Cu2In3Bi (Fmm2)

This crystal was modelled from Ag2In3Bi (Fmm2; itself made from AgIn2 by substitution) by replacing Ag by Cu.

PBEsol: plane-wave DFT, gave the structure
HSE06: hybrid DFT, relaxed for itself
PET-OMat-S: machine-learned potential, relaxed for itself
r2SCAN: meta-GGA DFT, relaxed for itself

Computing times, on virtual CPUs of a shared AMD EPYC server
Method | k-points | One run
PBEsol | 8×8×8 | 61 s on 1 CPU
r2SCAN | 8×8×8 | 46 s on 1 CPU
HSE06 | 7×7×7 | 77 s on 6 CPUs
PET-OMat-S | n/a | under 1 s on 1 CPU
One run is the wall time to compute the 6-atom cell from scratch, at fixed geometry with those k-points, plus any analysis of its bands, orbitals and charges, which differs between methods.

PBEsol: This metal's shear constants change too much with the k-mesh or smearing to give. HSE06 tends to make a metal's bands too wide and its moments too large, so a GGA is often nearer to measurement. The density of states is a broadened average over interpolated bands, and can be 20% or more from the value at the Fermi level itself.

Formation energy (eV/atom): PBEsol gives 0.034, HSE06 gives 0.000, PET-OMat-S gives 0.055, r2SCAN gives 0.062
Volume per atom (Å³): PBEsol gives 20.29, HSE06 gives 21.18, PET-OMat-S gives 21.57, r2SCAN gives 20.78
Bulk modulus (GPa): PBEsol gives 72, HSE06 gives 61, PET-OMat-S gives 52, r2SCAN gives 68
Density of states at E_F (states/eV per atom): PBEsol gives 0.39, HSE06 gives 0.35, r2SCAN gives 0.38
Highest phonon at Γ (cm⁻¹): PBEsol gives 149, HSE06 gives 137, PET-OMat-S gives 138, r2SCAN gives 140

It has no band gap in PBEsol. It has none in HSE06 either.

At 0 K, PBEsol finds no imaginary vibration at the zone centre. In PBEsol it is unstable against its elements.

The crystal is orthorhombic (Fmm2). Its primitive cell in extended XYZ format, in Å:
6
Lattice="0 4.7571 4.7355 2.7027 0 4.7355 2.7027 4.7571 0" pbc="T T T"
Cu 4.054 7.136 7.064
Cu 1.351 2.379 2.329
In 2.703 6.323 4.734
In 2.703 4.757 1.59
In 2.703 3.191 4.734
Bi 2.703 4.757 7.962